Relaxed structures: SrSnBi2

A uniaxial stress strained SrSnBi2 along [110]. Positive strain is tensile. Indices refer to the conventional cell of the ordered crystal (I4/mmm). On the tetragonal axes of the simpler crystal in which Sr and Bi aren't told apart, [110] is of the type <100>. The atoms and the rest of the lattice relaxed, so that the only stress is the imposed one.

SrSnBi2 (I4/mmm), relaxed in PBE (VASP):
{"group": "I4/mmm", "cell": {"a": 4.936, "c": 21.037}, "sites": [["Bi", "4c", 0, 0.5, 0], ["Bi", "4e", 0, 0, 0.3685], ["Sn", "4d", 0, 0.5, 0.25], ["Sr", "4e", 0, 0, 0.1203]]}

SrSnBi2 (I4/mmm), relaxed in r2SCAN (VASP):
{"group": "I4/mmm", "cell": {"a": 4.865, "c": 21.322}, "sites": [["Bi", "4c", 0, 0.5, 0], ["Bi", "4e", 0, 0, 0.3678], ["Sn", "4d", 0, 0.5, 0.25], ["Sr", "4e", 0, 0, 0.1201]]}

SrSnBi2 (I4/mmm), relaxed in BLYP (SIESTA) (doubtful: it relaxed to a cell whose proportions differ from the given one's by over 8%):
{"group": "I4/mmm", "cell": {"a": 5.02, "c": 23.907}, "sites": [["Bi", "4c", 0, 0.5, 0], ["Bi", "4e", 0, 0, 0.3458], ["Sn", "4d", 0, 0.5, 0.25], ["Sr", "4e", 0, 0, 0.1059]]}

SrSnBi2 (I4/mmm), -1.6% uniaxial strain along [110], relaxed in PBEsol (GPAW):
{"group": "Fmmm", "cell": {"a": 6.723, "b": 6.834, "c": 20.916}, "sites": [["Bi", "8e", 0.25, 0.25, 0], ["Bi", "8i", 0, 0, 0.3698], ["Sn", "8f", 0.25, 0.25, 0.25], ["Sr", "8i", 0, 0, 0.1212]]}

SrSnBi2 (I4/mmm), -1.6% uniaxial strain along [110], relaxed in BLYP (SIESTA) (doubtful: it relaxed to a cell whose proportions differ from the given one's by over 8%):
{"group": "Fmmm", "cell": {"a": 6.985, "b": 7.131, "c": 24.124}, "sites": [["Bi", "8e", 0.25, 0.25, 0], ["Bi", "8i", 0, 0, 0.1545], ["Sn", "8f", 0.25, 0.25, 0.25], ["Sr", "8i", 0, 0, 0.3945]]}

SrSnBi2 (I4/mmm), -0.8% uniaxial strain along [110], relaxed in PBEsol (GPAW):
{"group": "Fmmm", "cell": {"a": 6.778, "b": 6.833, "c": 20.815}, "sites": [["Bi", "8e", 0.25, 0.25, 0], ["Bi", "8i", 0, 0, 0.1302], ["Sn", "8f", 0.25, 0.25, 0.25], ["Sr", "8i", 0, 0, 0.3788]]}

SrSnBi2 (I4/mmm), -0.8% uniaxial strain along [110], relaxed in BLYP (SIESTA) (doubtful: it relaxed to a cell whose proportions differ from the given one's by over 8%):
{"group": "Fmmm", "cell": {"a": 7.042, "b": 7.116, "c": 24.013}, "sites": [["Bi", "8e", 0.25, 0.25, 0], ["Bi", "8i", 0, 0, 0.3456], ["Sn", "8f", 0.25, 0.25, 0.25], ["Sr", "8i", 0, 0, 0.1057]]}

SrSnBi2 (I4/mmm), +0.8% uniaxial strain along [110], relaxed in PBEsol (GPAW):
{"group": "Fmmm", "cell": {"a": 6.838, "b": 6.887, "c": 20.568}, "sites": [["Bi", "8e", 0.25, 0.25, 0], ["Bi", "8i", 0, 0, 0.3699], ["Sn", "8f", 0.25, 0.25, 0.25], ["Sr", "8i", 0, 0, 0.1211]]}

SrSnBi2 (I4/mmm), +0.8% uniaxial strain along [110], relaxed in BLYP (SIESTA) (doubtful: it relaxed to a cell whose proportions differ from the given one's by over 8%):
{"group": "Fmmm", "cell": {"a": 7.076, "b": 7.155, "c": 23.834}, "sites": [["Bi", "8e", 0.25, 0.25, 0], ["Bi", "8i", 0, 0, 0.3458], ["Sn", "8f", 0.25, 0.25, 0.25], ["Sr", "8i", 0, 0, 0.1061]]}

SrSnBi2 (I4/mmm), +1.6% uniaxial strain along [110], relaxed in PBEsol (GPAW):
{"group": "Fmmm", "cell": {"a": 6.846, "b": 6.942, "c": 20.422}, "sites": [["Bi", "8e", 0.25, 0.25, 0], ["Bi", "8i", 0, 0, 0.37], ["Sn", "8f", 0.25, 0.25, 0.25], ["Sr", "8i", 0, 0, 0.121]]}

SrSnBi2 (I4/mmm), +1.6% uniaxial strain along [110], relaxed in PBE (VASP):
{"group": "Fmmm", "cell": {"a": 7.002, "b": 7.092, "c": 20.741}, "sites": [["Bi", "8e", 0.25, 0.25, 0], ["Bi", "8i", 0, 0, 0.3682], ["Sn", "8f", 0.25, 0.25, 0.25], ["Sr", "8i", 0, 0, 0.12]]}

SrSnBi2 (I4/mmm), +1.6% uniaxial strain along [110], relaxed in r2SCAN (VASP):
{"group": "Fmmm", "cell": {"a": 6.887, "b": 6.994, "c": 21.064}, "sites": [["Bi", "8e", 0.25, 0.25, 0], ["Bi", "8i", 0, 0, 0.3681], ["Sn", "8f", 0.25, 0.25, 0.25], ["Sr", "8i", 0, 0, 0.1199]]}

SrSnBi2 (I4/mmm), +1.6% uniaxial strain along [110], relaxed in BLYP (SIESTA) (doubtful: it relaxed to a cell whose proportions differ from the given one's by over 8%):
{"group": "Fmmm", "cell": {"a": 7.058, "b": 7.212, "c": 23.761}, "sites": [["Bi", "8e", 0.25, 0.25, 0], ["Bi", "8i", 0, 0, 0.3458], ["Sn", "8f", 0.25, 0.25, 0.25], ["Sr", "8i", 0, 0, 0.1062]]}

SrSnBi2 (I4/mmm), +1.6% uniaxial strain along [110], other dimensions held, relaxed in PBEsol (GPAW):
{"group": "Fmmm", "cell": {"a": 6.833, "b": 6.942, "c": 20.705}, "sites": [["Bi", "8e", 0.25, 0.25, 0], ["Bi", "8i", 0, 0, 0.3695], ["Sn", "8f", 0.25, 0.25, 0.25], ["Sr", "8i", 0, 0, 0.1207]]}

SrSnBi2 (I4/mmm), +1.6% uniaxial strain along [110], other dimensions held, relaxed in BLYP (SIESTA) (doubtful: it relaxed to a cell whose proportions differ from the given one's by over 8%):
{"group": "Fmmm", "cell": {"a": 7.098, "b": 7.212, "c": 23.907}, "sites": [["Bi", "8e", 0.25, 0.25, 0], ["Bi", "8i", 0, 0, 0.3447], ["Sn", "8f", 0.25, 0.25, 0.25], ["Sr", "8i", 0, 0, 0.1055]]}
